Crystal record: TlPbGeO3F (P-6m2)

This crystal was built from CsPbCO3F (P-6m2) by replacing C by Ge, then replacing Cs by Tl.

Method
Structure relaxed by HSE06 in the program VASP. Also run on that structure: G0W0@r2SCAN (VASP). Relaxed separately: r2SCAN (VASP).

Computing times, on virtual CPUs of a shared AMD EPYC server
Method | k-points | One run
HSE06 (VASP) | 3×3×4 | 5.9 min on 12 CPUs
r2SCAN (VASP) | 5×5×6 | 4 min on 2 CPUs
mBJ (VASP) | 5×5×6 | 3.7 min on 1 CPU
TASK (VASP) | 5×5×6 | 6.3 min on 1 CPU
r2SCAN0 (VASP) | 3×3×3 | 3.2 min on 8 CPUs
G0W0@r2SCAN (VASP) | 3×3×4 | 39 min on 16 CPUs
QSGW (VASP) | 2×2×2 | 40 min on 8 CPUs
G0W0+BSE (VASP) | 5×5×5 | 13 min on 16 CPUs
One run is the wall time to compute the 7-atom cell from scratch, at fixed geometry with those k-points, plus any analysis of its bands, orbitals and charges, which differs between methods. Semilocal runs correct the energies, forces and stresses of HSE06 (VASP) for a coarse k-mesh, and a single run's time leaves them out. The time of a method with +BSE in its name includes its semilocal bands and screening, but not the run whose gap it borrows.

A machine-learned potential finds that this structure, once disturbed, distorts and gains at least 42 meV per atom. The G0W0@r2SCAN gap is rough, as its basis and k-mesh aren't fully converged. Spin-orbit coupling is left out of the properties listed below, though the crystal holds Pb and Tl. The HSE06 k-mesh is coarse, which can put its gap about 0.05 eV off.

Structure
{"space_group": "P-6m2 (No. 187)", "abc_angstrom": [5.902, 5.902, 4.712], "angles": [90, 90, 120], "sites": [["Ge", "1d", 0.3333, 0.6667, 0.5], ["O", "3k", 0.0038, 0.5019, 0.5], ["F", "1a", 0, 0, 0], ["Tl", "1e", 0.6667, 0.3333, 0], ["Pb", "1b", 0, 0, 0.5]]}

Tl has 6 O at 2.92 Å; Ge has 3 O at 1.68 Å.

Properties
Property | Method and value
Band gap (eV) | HSE06 gives 3.34, G0W0@r2SCAN gives 3.95, r2SCAN gives 2.54
Formation energy (eV/atom) | HSE06 gives −1.290, r2SCAN gives −1.403
Volume per atom (Å³) | HSE06 gives 20.31, r2SCAN gives 19.80
Harmonic-mean electron mass (m_e) | r2SCAN gives 1.233
Harmonic-mean hole mass (m_e) | r2SCAN gives 1.21

In HSE06 the gap is indirect; the valence edge is mainly O p and Tl s. QSGW tends to overestimate gaps. The self-consistent QSGW in the program VASP gives a band gap of 4.76 eV. Excitons were added by the Bethe-Salpeter equation (G0W0+BSE, in VASP), on r2SCAN bands moved rigidly to the gap of G0W0@r2SCAN. In tests, such excitons' binding energies lay 10 to 90% above those of published calculations. The ions are held still. In a polar crystal their screening weakens the real binding, at times severalfold if it is well under 1 eV. The equation's k-mesh and limited bands can put its refractive index 5% off, or 10% near the absorption edge. Too narrow a borrowed gap puts the excitons too low by as much, and an index too high. In G0W0+BSE, the lowest direct exciton's binding energy is 0.72 eV, the lowest bright exciton's energy is 3.87 eV and the mean refractive index at 589 nm is 2.18. The binding energy counts from the smallest direct gap, and that exciton is dark or weak.

Stability
At 0 K, the machine-learned potential SevenNet-l3i5 finds it unstable, with imaginary vibration at the zone centre (down to 162i cm⁻¹).